Relaxed structures: Mg4HfSnO8

One point defect at a time was put into Mg4HfSnO8: O vacancy (next to 3 Mg and 1 Sn); H interstitial; Li interstitial. The perfect cell has 28 atoms. Its lattice was held, and the atoms relaxed.

A neutral O vacancy (next to 3 Mg and 1 Sn) in Mg4HfSnO8 (F-43m), 28-atom cell, relaxed in r2SCAN:
27
Lattice="-4.2945 0 4.2945 -4.2945 0 -4.2945 0 -8.5889 0" pbc="T T T"
O -3.16 -3.169 -3.139
Sn -2.26 -6.321 -2.035
O -5.421 -7.438 -1.17
O -1.155 -3.169 -1.134
Mg -3.214 -3.067 -1.08
O -3.172 -1.08 -1.123
Mg -5.512 -5.402 -1.04
O -5.258 -3.343 -1.045
Hf -4.31 -8.537 0.016
Hf -0.048 -4.286 0.048
O -5.235 -5.345 0.94
O -7.525 -7.599 0.975
Mg -1.035 -7.514 1.035
O -3.25 -3.343 0.964
O -0.988 -1.04 0.988
O -3.125 -7.438 1.126
Mg -5.367 -3.26 1.072
O -5.395 -1.182 1.1
Mg -7.475 -1.047 1.065
Mg -3.254 -5.402 1.218
O -1.178 -5.419 1.178
Sn -2.12 -2.178 2.12
O -5.27 -7.599 3.23
Mg -3.222 -7.538 3.222
O -3.214 -5.412 3.214
Mg -5.359 -1.047 3.18
O -3.259 -1.061 3.259

A neutral O vacancy (next to 3 Mg and 1 Sn) in Mg4HfSnO8 (F-43m), 28-atom cell, relaxed in PBEsol:
27
Lattice="-4.2972 0 4.2972 -4.2972 0 -4.2972 0 -8.5944 0" pbc="T T T"
O -3.166 -3.175 -3.14
Sn -2.262 -6.325 -2.035
O -5.419 -7.443 -1.17
O -1.158 -3.175 -1.132
Mg -3.219 -3.071 -1.079
O -3.175 -1.078 -1.122
Mg -5.513 -5.404 -1.041
O -5.261 -3.347 -1.041
Hf -4.313 -8.544 0.016
Hf -0.047 -4.289 0.047
O -5.238 -5.343 0.941
O -7.532 -7.604 0.973
Mg -1.034 -7.517 1.034
O -3.257 -3.347 0.963
O -0.986 -1.038 0.986
O -3.127 -7.443 1.122
Mg -5.372 -3.263 1.075
O -5.398 -1.181 1.1
Mg -7.48 -1.048 1.066
Mg -3.257 -5.404 1.216
O -1.178 -5.421 1.178
Sn -2.12 -2.181 2.12
O -5.27 -7.604 3.235
Mg -3.221 -7.542 3.221
O -3.217 -5.415 3.217
Mg -5.363 -1.048 3.182
O -3.262 -1.06 3.262

A neutral H interstitial in Mg4HfSnO8 (F-43m), 28-atom cell, relaxed in r2SCAN:
29
Lattice="-4.2945 0 4.2945 -4.2945 0 -4.2945 0 -8.5889 0" pbc="T T T"
Mg -5.366 -7.463 -3.179
O -5.441 -7.396 -1.153
Mg -5.381 -5.283 -1.137
O -5.295 -3.182 -1.061
Mg -3.228 -3.148 -1.117
O -3.092 -0.98 -1.125
H -1.987 -8.127 -0.968
O -1.146 -7.612 -1.002
O -3.348 -5.182 -1.025
Hf -4.339 -8.522 0.003
O -7.652 -7.556 0.9
O -5.245 -5.156 0.872
Mg -3.225 -5.304 1.018
Mg -5.376 -3.152 1.006
O -3.286 -3.202 0.956
O -0.976 -0.95 0.956
O -3.182 -7.416 1.122
O -1.149 -5.387 1.093
O -7.472 -3.092 1.089
O -5.424 -1.094 1.143
Mg -7.491 -1.006 1.06
Sn -6.531 -6.231 1.967
Sn -2.136 -2.079 2.079
O -3.191 -5.401 3.117
O -5.436 -3.161 3.112
Mg -3.193 -7.476 3.183
Mg -5.247 -1.206 3.197
O -3.257 -0.952 3.251
Hf -4.299 -4.264 4.264

A neutral H interstitial in Mg4HfSnO8 (F-43m), 28-atom cell, relaxed in PBEsol:
29
Lattice="-4.2972 0 4.2972 -4.2972 0 -4.2972 0 -8.5944 0" pbc="T T T"
Mg -5.378 -7.469 -3.19
O -5.444 -7.4 -1.152
Mg -5.384 -5.288 -1.137
O -5.291 -3.188 -1.058
Mg -3.225 -3.15 -1.114
O -3.08 -0.961 -1.119
H -2.026 -8.174 -1.009
O -1.185 -7.61 -1.025
O -3.347 -5.188 -1.019
O -7.55 -0.945 -1.035
Hf -4.345 -8.523 0.006
O -7.659 -7.559 0.901
O -5.243 -5.164 0.877
Mg -3.222 -5.306 1.024
Mg -5.376 -3.155 1.008
O -3.29 -3.208 0.955
O -0.964 -0.941 0.951
O -3.192 -7.419 1.127
O -1.147 -5.392 1.094
O -7.473 -3.092 1.096
O -5.42 -1.094 1.148
Mg -7.488 -1.004 1.063
Sn -6.543 -6.229 1.964
Sn -2.131 -2.077 2.077
O -3.197 -5.402 3.125
O -5.435 -3.171 3.118
Mg -3.199 -7.478 3.184
Mg -5.234 -1.214 3.202
Hf -4.298 -4.264 4.275

A neutral Li interstitial in Mg4HfSnO8 (F-43m), 28-atom cell, spin-polarized, relaxed in r2SCAN:
29
Lattice="-4.2945 0 4.2945 -4.2945 0 -4.2945 0 -8.5889 0" pbc="T T T"
Hf -4.289 -4.248 -4.276
Mg -5.263 -7.646 -3.04
Sn -6.404 -2.118 -2.142
O -3.149 -1.11 -1.165
O -5.396 -7.443 -1.071
O -7.414 -5.381 -1.07
Mg -5.265 -5.338 -1.106
O -3.183 -5.305 -1.055
O -5.23 -3.266 -1.064
Mg -3.15 -3.207 -1.109
Li -2.111 -6.413 -0.132
Hf -4.226 -8.576 0.018
O -7.65 -7.678 0.889
O -5.158 -5.143 0.886
O -3.237 -3.213 0.969
Mg -5.328 -3.147 1.026
Mg -7.481 -1.089 1.026
O -0.983 -1.022 0.969
O -3.069 -7.381 1.118
O -1.154 -5.442 1.116
O -7.408 -3.131 1.1
O -5.401 -1.107 1.097
Mg -3.251 -5.178 1.254
Sn -6.403 -6.409 1.808
O -5.367 -3.127 3.13
O -5.333 -7.519 3.239
Mg -3.25 -7.486 3.19
Mg -5.365 -1.027 3.184
O -3.285 -0.969 3.23

A neutral Li interstitial in Mg4HfSnO8 (F-43m), 28-atom cell, spin-polarized, relaxed in PBEsol:
29
Lattice="-4.2972 0 4.2972 -4.2972 0 -4.2972 0 -8.5944 0" pbc="T T T"
Hf -4.297 -4.248 -4.275
Mg -5.268 -7.651 -3.028
Sn -6.409 -2.119 -2.144
O -3.152 -1.107 -1.166
O -5.399 -7.448 -1.055
O -7.418 -5.384 -1.055
Mg -5.265 -5.343 -1.108
O -3.184 -5.311 -1.071
O -5.229 -3.274 -1.062
Mg -3.151 -3.211 -1.112
Li -2.112 -6.416 -0.141
Hf -4.223 -8.583 0.022
O -7.656 -7.68 0.887
O -5.162 -5.151 0.887
O -3.245 -3.22 0.963
Mg -5.332 -3.147 1.024
Mg -7.485 -1.091 1.024
O -0.978 -1.018 0.963
O -3.069 -7.383 1.118
O -1.155 -5.449 1.118
O -7.413 -3.134 1.099
O -5.404 -1.103 1.099
Mg -3.252 -5.181 1.27
Sn -6.408 -6.417 1.8
O -5.368 -3.13 3.131
O -5.336 -7.521 3.229
Mg -3.255 -7.489 3.19
Mg -5.369 -1.027 3.186
O -3.291 -0.963 3.235
